Sn2Mn3S3Se2 (R3m)

Sn2Mn3S3Se2 was built from Mg2Cd3S3Se2 (R3m; itself made from CdS by substitution) by replacing Mg by Sn, then replacing Cd by Mn.

Method
VASP relaxed the cell in PBEsol, with PBE PAW potentials (S, Mn_pv, Se, Sn_d), a 500 eV cutoff, Gaussian smearing of 0.1 eV. That geometry also served for r2SCAN (VASP) and TASK (VASP). A copy was also relaxed with the machine-learned potential PET-OMat-S.

Computing times, on virtual CPUs of a shared Intel Xeon server
Method | k-points | One run
PBEsol (VASP) | 9×9×9 | not given
r2SCAN (VASP) | 9×9×9 | not given
TASK (VASP) | 9×9×9 | not given
PET-OMat-S | n/a | under 1 s on 1 CPU
PBEsol+DMFT (w2dynamics) | 10×10×10 | 17 min on 16 CPUs
One run is the wall time to compute the 10-atom cell from scratch, at fixed geometry with those k-points, plus any analysis of its bands, orbitals and charges, which differs between methods. DMFT's k-points and times are for primitive cells, which can have fewer atoms, and one run covers its bands and all the iterations of its loop.

A machine-learned potential finds that this structure, once disturbed, distorts and gains at least 70 meV per atom. The formation energy's elemental references include antiferromagnetic fcc Mn and the S8 molecule. TASK is a meta-GGA for band gaps, whose exchange depends strongly on the kinetic energy density, with LDA correlation. The density of states is a broadened average over interpolated bands, and can be 20% or more from the value at the Fermi level itself. The spins were started parallel, and another order may lie lower.

Structure
Trigonal, R3m (No. 160, hexagonal axes), with a = 3.822 Å, c = 59.878 Å
Sn 3a (0, 0, 0.8097), 3a (0, 0, 0.3962)
S 3a (0, 0, 0.5546), 3a (0, 0, 0.1690), 3a (0, 0, 0.7537)
Se 3a (0, 0, 0.9443), 3a (0, 0, 0.3360)
Mn 3a (0, 0, 0.9857), 3a (0, 0, 0.5934), 3a (0, 0, 0.2074)

Stability
At 0 K, PET-OMat-S finds a vibration that is very soft or unstable.

Properties
Formation energy (eV/atom): PBEsol gives −0.243, PET-OMat-S gives −0.361
Spin moment per atom (μB): PBEsol gives 1.31, r2SCAN gives 1.42, TASK gives 1.43
Volume per atom (Å³): PBEsol gives 25.25, PET-OMat-S gives 27.72
Density of states at E_F (states/eV per atom): PBEsol gives 0.56, r2SCAN gives 0.23, TASK gives 0.20

It has no band gap in PBEsol, and the states at the Fermi level are mainly Mn d. Dynamical mean-field theory (PBEsol+DMFT in w2dynamics; U = 6 eV and J = 0.76 eV on Mn d; a static U of 3 eV on S p and 3 eV on Se p) describes the paramagnet at 600 K. Such results depend on U and J, and a gap is typically 0.6 eV off. The paramagnet is an insulator, whose states are 33% Mn d just below the gap and 72% just above. It has a gap of about 0.3 eV and unscreened d moments of up to 4.3 μB.